Relaxed structures: In2Si2O7

In In2Si2O7, one In atom in 8 was replaced by As, Se or Pt. All runs used one cell of 44 atoms, in which the atoms and the lattice relaxed.

Pt substituting for In in In2Si2O7 (Fd-3m), 1 in 8, spin-polarized, relaxed in HSE06:
44
Lattice="0.0945 4.7043 -4.7567 -0.0372 4.6565 4.7121 9.4089 0.0599 -0.1332" pbc="T T T"
O 1.94 4.669 -4.722
O 4.827 4.694 -4.722
In 3.624 3.529 -3.531
O 9.405 4.831 -3.099
O 6.97 4.415 -2.628
O 2.419 2.341 -2.368
O 5.292 2.356 -2.421
O 2.341 5.184 -2.351
O 4.27 6.991 -2.336
O 4.573 4.527 -1.748
In 8.293 5.964 -1.414
Si 5.918 3.558 -1.286
In 3.542 1.152 -1.158
In 1.213 3.528 -1.22
Si 3.535 5.807 -1.165
O 7.262 2.589 -0.825
O 2.335 6.977 -0.532
O 9.388 7.631 -0.275
O 6.543 4.76 -0.152
O 9.416 4.775 -0.205
O 0.086 1.872 -0.089
O 2.849 4.629 0.044
O 4.658 6.492 0.008
O 4.865 2.702 0.055
O 7.034 7.145 0.313
O 2.43 2.285 0.527
Si 8.253 8.315 0.911
In 8.211 3.588 0.958
Pt 5.87 1.206 1.092
In 1.194 5.856 1.136
Si 5.899 5.886 1.07
Si 1.166 1.176 1.159
Si 3.545 3.458 1.228
O 4.764 4.628 1.826
O 7.008 2.422 2.149
O 7.139 5.281 2.131
O 8.948 7.143 2.096
O 0.486 2.387 2.282
O 2.41 4.141 2.414
O 0.054 4.736 2.805
Si 8.263 5.965 3.304
In 5.852 3.534 3.448
Si 1.147 3.504 3.515
O 7.528 4.782 4.475

Pt substituting for In in In2Si2O7 (Fd-3m), 1 in 8, spin-polarized, relaxed in PBEsol:
44
Lattice="0.0922 4.7179 -4.7732 -0.0348 4.6745 4.733 9.4425 0.0599 -0.1286" pbc="T T T"
O 1.948 4.685 -4.741
O 4.849 4.714 -4.735
In 3.631 3.547 -3.546
O 9.445 4.839 -3.097
O 6.998 4.429 -2.629
O 2.426 2.351 -2.379
O 5.306 2.364 -2.429
O 2.354 5.203 -2.362
O 4.284 7.019 -2.344
O 4.588 4.541 -1.749
In 8.313 5.981 -1.4
Si 5.938 3.569 -1.287
In 3.563 1.158 -1.173
In 1.217 3.539 -1.222
Si 3.549 5.829 -1.168
O 7.288 2.598 -0.824
O 2.347 7.004 -0.532
O 9.424 7.654 -0.262
O 9.45 4.788 -0.194
O 0.079 1.876 -0.083
O 6.57 4.775 -0.144
O 2.859 4.652 0.044
O 4.681 6.523 0.006
O 4.878 2.71 0.056
O 7.064 7.163 0.328
O 2.431 2.3 0.524
Si 8.284 8.34 0.933
In 8.244 3.592 0.973
Pt 5.892 1.21 1.1
In 1.199 5.877 1.144
Si 5.921 5.907 1.08
Si 1.171 1.181 1.164
Si 3.557 3.473 1.227
O 4.777 4.65 1.832
O 8.983 7.161 2.116
O 7.027 2.425 2.162
O 7.161 5.29 2.154
O 0.486 2.394 2.296
O 2.417 4.16 2.422
O 0.052 4.75 2.82
Si 8.292 5.984 3.328
Si 1.153 3.518 3.531
In 5.874 3.548 3.467
O 7.557 4.794 4.504

Pt substituting for In in In2Si2O7 (Fd-3m), 1 in 8, spin-polarized, relaxed in r2SCAN:
44
Lattice="0.0935 4.7131 -4.7656 -0.04 4.6685 4.7241 9.4321 0.0559 -0.1348" pbc="T T T"
O 1.941 4.682 -4.736
O 4.836 4.699 -4.737
In 3.627 3.54 -3.543
O 9.434 4.829 -3.103
O 6.995 4.412 -2.626
O 2.423 2.348 -2.375
O 5.302 2.362 -2.43
O 2.351 5.199 -2.36
O 4.268 7.015 -2.341
O 4.588 4.54 -1.751
In 8.303 5.967 -1.408
Si 5.931 3.563 -1.289
In 3.559 1.159 -1.17
In 1.215 3.535 -1.221
Si 3.545 5.823 -1.17
O 7.274 2.586 -0.826
O 2.345 6.997 -0.535
O 9.416 7.64 -0.267
O 9.438 4.778 -0.203
O 0.078 1.871 -0.083
O 6.559 4.764 -0.148
O 4.866 2.714 0.048
O 2.857 4.645 0.04
O 4.676 6.506 0.001
O 7.054 7.152 0.322
O 2.427 2.297 0.525
Si 8.276 8.323 0.92
In 8.235 3.586 0.965
Pt 5.884 1.206 1.094
In 1.195 5.869 1.141
Si 5.911 5.897 1.073
Si 1.168 1.179 1.161
Si 3.546 3.471 1.227
O 4.767 4.642 1.825
O 7.146 5.288 2.145
O 8.965 7.15 2.107
O 7.025 2.427 2.159
O 0.488 2.388 2.293
O 2.406 4.155 2.413
O 0.044 4.741 2.816
Si 8.276 5.971 3.316
Si 1.148 3.513 3.523
In 5.864 3.541 3.456
O 7.553 4.78 4.487

Pt substituting for In in In2Si2O7 (Fd-3m), 1 in 8, spin-polarized, relaxed in r2SCAN+D3(BJ)-ATM:
44
Lattice="0.0909 4.7042 -4.7567 -0.0388 4.661 4.7166 9.4154 0.0545 -0.1311" pbc="T T T"
O 1.935 4.673 -4.727
O 4.826 4.691 -4.728
In 3.618 3.533 -3.537
O 9.415 4.819 -3.091
O 6.981 4.4 -2.619
O 2.417 2.344 -2.37
O 5.29 2.354 -2.421
O 2.346 5.189 -2.356
O 4.259 7.002 -2.335
O 4.579 4.532 -1.748
In 8.286 5.955 -1.398
Si 5.919 3.556 -1.284
In 3.553 1.156 -1.17
In 1.212 3.529 -1.218
Si 3.539 5.813 -1.167
O 7.26 2.58 -0.82
O 2.34 6.985 -0.532
O 9.397 7.624 -0.261
O 9.422 4.768 -0.197
O 0.077 1.868 -0.081
O 6.549 4.757 -0.147
O 2.851 4.637 0.04
O 4.667 6.497 0.003
O 4.858 2.711 0.051
O 7.041 7.138 0.327
O 2.424 2.293 0.523
Si 8.259 8.308 0.925
In 8.221 3.579 0.97
Pt 5.874 1.204 1.094
In 1.192 5.859 1.14
Si 5.9 5.886 1.074
Si 1.166 1.176 1.16
Si 3.541 3.465 1.224
O 4.759 4.635 1.822
O 7.133 5.275 2.146
O 8.948 7.135 2.109
O 7.013 2.421 2.16
O 0.488 2.384 2.29
O 2.403 4.149 2.41
O 0.045 4.733 2.812
Si 8.261 5.96 3.316
Si 1.147 3.507 3.518
In 5.854 3.534 3.453
O 7.541 4.77 4.484
